Trigonal In3Ga3S3Te2Se from first principles

In3Ga3S3Te2Se was modelled from InGaSSe (P3m1) by replacing 66.7% of the Se by Te in an ordered pattern.

Our DFT code relaxed the cell in r2SCAN+D3(BJ), with our DFT code's soft PAW datasets, plane waves to 500 eV, Gaussian smearing of 0.02 eV. A copy was also relaxed with the hybrid HSE06+D3(BJ) (our DFT code) and rVV10 (VASP).

Computing times, on virtual CPUs of a shared AMD EPYC server
Method | k-points | One run
r2SCAN+D3(BJ) (our DFT code) | 4×4×3 | 54 s on 1 CPU
rVV10 (VASP) | 4×4×3 | not given
HSE06+D3(BJ) (our DFT code) | 3×3×2 | 58 s on 2 CPUs
One run is the wall time to compute the 12-atom cell from scratch, at fixed geometry with those k-points, plus any analysis of its bands, orbitals and charges, which differs between methods. Semilocal runs correct the energies, forces and stresses of HSE06+D3(BJ) (our DFT code) for a coarse k-mesh, and a single run's time leaves them out.

Spin-orbit coupling is left out of the properties listed below, though the crystal holds Te. The formation energy's elemental references include the S8 molecule. HSE06+D3(BJ) (our DFT code): In tests on layered crystals, this functional made a layer's own lattice about 1% too small, and put the layers about 3% too close. The HSE06+D3(BJ) k-mesh is coarse, which can put its gap about 0.05 eV off.

The crystal is trigonal (P31m). Its primitive cell in POSCAR format:
In3Ga3S3Te2Se
1.0
5.8584 -3.3823 0
-5.8584 -3.3823 0
0 0 -8.308
S Ga Se Te In
3 3 1 2 3
Direct
0.9995 0.6667 0.5765
0.3339 0.3339 0.5765
0.6667 0.9995 0.5765
0.0007 0.0007 0.6882
0.3326 0.6667 0.6882
0.6667 0.3326 0.6882
0.6667 0.6667 0.1604
0 0.3333 0.1931
0.3333 0 0.1931
0.9963 0.9963 0.0018
0.337 0.6667 0.0018
0.6667 0.337 0.0018

At 0 K, r2SCAN+D3(BJ) finds no imaginary vibration at the zone centre.

Band gap (eV): r2SCAN+D3(BJ) gives 0.70, HSE06+D3(BJ) gives 0.93, rVV10 gives 0.32
Formation energy (eV/atom): r2SCAN+D3(BJ) gives −0.542, HSE06+D3(BJ) gives −0.513, rVV10 gives −0.428
Volume per atom (Å³): r2SCAN+D3(BJ) gives 27.44, HSE06+D3(BJ) gives 26.11, rVV10 gives 28.46
Bulk modulus (GPa): rVV10 gives 28

In r2SCAN+D3(BJ) the gap is direct in this ordered cell; the valence edge is mainly Te p and Se p.